Relaxed structures: Pb3Ge2Te5

Biaxial strain was applied to Pb3Ge2Te5 in the (10-10) plane. Positive strain is tensile. Indices refer to the conventional cell of the ordered crystal (R-3m). On the cubic axes of the simpler crystal in which Ge and Pb aren't told apart, (10-10) is of the type {211}. The atoms and the rest of the lattice relaxed, so that the only stress is the imposed one.

Pb3Ge2Te5 (R-3m), -2% biaxial strain in the (10-10) plane, relaxed in PBEsol (VASP):
{"group": "C2/m", "cell": {"a": 7.719, "b": 4.295, "c": 17.927, "beta": 97.29}, "sites": [["Ge", "4i", 0.1013, 0.5, 0.8038], ["Pb", "2a", 0, 0, 0], ["Pb", "4i", 0.2029, 0, 0.6075], ["Te", "2d", 0, 0.5, 0.5], ["Te", "4i", 0.094, 0, 0.2838], ["Te", "4i", 0.2031, 0.5, 0.1088]]}

Pb3Ge2Te5 (R-3m), -1% biaxial strain in the (10-10) plane, relaxed in PBEsol (VASP):
{"group": "C2/m", "cell": {"a": 7.654, "b": 4.339, "c": 18.125, "beta": 97.61}, "sites": [["Ge", "4i", 0.1013, 0.5, 0.8037], ["Pb", "2a", 0, 0, 0], ["Pb", "4i", 0.2026, 0, 0.6074], ["Te", "2d", 0, 0.5, 0.5], ["Te", "4i", 0.0944, 0, 0.2839], ["Te", "4i", 0.203, 0.5, 0.1088]]}

Pb3Ge2Te5 (R-3m), +1% biaxial strain in the (10-10) plane, relaxed in PBEsol (VASP):
{"group": "C2/m", "cell": {"a": 7.529, "b": 4.426, "c": 18.52, "beta": 98.26}, "sites": [["Ge", "4i", 0.1009, 0.5, 0.8036], ["Pb", "2a", 0, 0, 0], ["Pb", "4i", 0.2022, 0, 0.6073], ["Te", "2d", 0, 0.5, 0.5], ["Te", "4i", 0.095, 0, 0.2839], ["Te", "4i", 0.203, 0.5, 0.1088]]}

Pb3Ge2Te5 (R-3m), +2% biaxial strain in the (10-10) plane, relaxed in PBEsol (VASP):
{"group": "C2/m", "cell": {"a": 7.467, "b": 4.47, "c": 18.718, "beta": 98.59}, "sites": [["Ge", "4i", 0.1009, 0.5, 0.8036], ["Pb", "2a", 0, 0, 0], ["Pb", "4i", 0.202, 0, 0.6073], ["Te", "2d", 0, 0.5, 0.5], ["Te", "4i", 0.0953, 0, 0.284], ["Te", "4i", 0.2029, 0.5, 0.1088]]}

Pb3Ge2Te5 (R-3m), +2% biaxial strain in the (10-10) plane, other dimensions held, relaxed in PBEsol (VASP):
{"group": "C2/m", "cell": {"a": 7.591, "b": 4.47, "c": 18.682, "beta": 97.78}, "sites": [["Ge", "4i", 0.1012, 0.5, 0.8036], ["Pb", "2a", 0, 0, 0], ["Pb", "4i", 0.2023, 0, 0.6072], ["Te", "2d", 0, 0.5, 0.5], ["Te", "4i", 0.0947, 0, 0.2841], ["Te", "4i", 0.2031, 0.5, 0.1088]]}
